Crystal record: Co6CdP4 (P-6m2)

The starting structure is that of MgCo6P4 (P-6m2), with Mg replaced by Cd.

Method
VASP relaxed the atoms and the lattice in PBE, with PBE PAW potentials (P, Co, Cd), a 520 eV cutoff, Gaussian smearing of 0.1 eV and 5×5×8 k-points along the computed cell's own vectors. The spins are collinear and spin–orbit coupling is left out, so no moment has an orbital part. An atom's moment is the part within a sphere round it, so the atoms' moments needn't add up to the cell's.

Computing times, on virtual CPUs of a shared server
Method | k-points | Work | Runs | Total CPU time
PBE (VASP) | 5×5×8 | 1 cell of 11 atoms, relaxed | 6 | 4.2 h
A total includes any relaxation, mostly from another method's geometry, and further runs for band edges, spin states, other properties or references, whose cells and meshes can differ.

The PBE formation energy is against the pure elements, each relaxed by the same method, and has no fitted corrections. In a test on known compounds, such values lay typically 0.05 eV per atom from measured enthalpies, and over 0.18 in one case of ten. It doesn't show whether the crystal is stable against other compounds.

Structure
The crystal is hexagonal (P-6m2). Its 11-atom cell in JSON:
{"lattice_angstrom": [[6.6353, 0.0, 0.0], [-3.3176, 5.7463, 0.0], [0.0, 0.0, 3.3587]], "species": ["P", "P", "P", "P", "Co", "Co", "Co", "Co", "Co", "Co", "Cd"], "fractional": [[0.8085, 0.1915, 0.5], [0.3829, 0.1915, 0.5], [0.3333, 0.6667, 0.0], [0.8085, 0.6171, 0.5], [0.1974, 0.8026, 0.5], [0.1974, 0.3948, 0.5], [0.5345, 0.069, 0.0], [0.931, 0.4655, 0.0], [0.5345, 0.4655, 0.0], [0.6052, 0.8026, 0.5], [0.0, 0.0, 0.0]]}

Spin moments in μB, in the same order of atoms:
PBE: 0.00 0.00 0.00 0.00 0.00 0.00 0.00 0.00 0.00 0.00 0.00

Results
Property | Method and value
Net spin moment of the 11-atom cell | PBE gives 0.00 μB
Formation energy | PBE gives −0.483 eV/atom
Volume | PBE gives 11.64 Å³ per atom

In PBE the state given has no atom with a moment of 0.1 μB or more, and no gap or one of under 0.1 eV. Its spins started with sizes of 2.5 μB on Co. The crystal was first relaxed from a start with parallel spins, and two other patterns of signs were then tried at that geometry. Both ended with much the same moments as the first. An order that wasn't tried may lie lower. The relaxation kept the symmetry of the atoms and their starting spins. Any distortions of under 0.02 Å were then averaged out.